Crystal record: P4Te3 (R-3m)

This crystal was built from Bi4Te3 (R-3m) by replacing Bi by P.

Method
VASP relaxed the cell in PBE+D3(BJ), with PBE PAW potentials (P, Te), a 450 eV cutoff, Gaussian smearing of 0.1 eV.

Computing times, on virtual CPUs of a shared server
Method | k-points | One run
PBE+D3(BJ) (VASP) | 11×11×11 | 4.9 min on 1 CPU
One run is the wall time to compute the 7-atom cell from scratch, at fixed geometry with those k-points, plus any analysis of its bands, orbitals and charges, which differs between methods.

The density of states is a broadened average over interpolated bands, and can be 20% or more from the value at the Fermi level itself. The orbitals' densities at the program's own Fermi level add up to more than the PBE+D3(BJ) density of states. Two such values in three are over 10% too low, and some by half. The formation energy's elemental references include orthorhombic P.

Properties
Formation energy (eV/atom): PBE+D3(BJ) gives 0.176
Volume per atom (Å³): PBE+D3(BJ) gives 21.39
Density of states at E_F (states/eV per atom): PBE+D3(BJ) gives 0.18

It has no band gap in PBE+D3(BJ), and the states at the Fermi level are mainly P p and Te p.

Stability
In PBE+D3(BJ) it is unstable against its elements.

Structure
data_P4Te3
_symmetry_space_group_name_H-M 'R-3m'
_symmetry_Int_Tables_number 166
_cell_length_a 3.801
_cell_length_b 3.801
_cell_length_c 35.911
_cell_angle_alpha 90
_cell_angle_beta 90
_cell_angle_gamma 120
loop_
_atom_site_label
_atom_site_fract_x
_atom_site_fract_y
_atom_site_fract_z
Te1 0 0 0
Te2 0 0 0.4281
P1 0 0 0.2829
P2 0 0 0.1522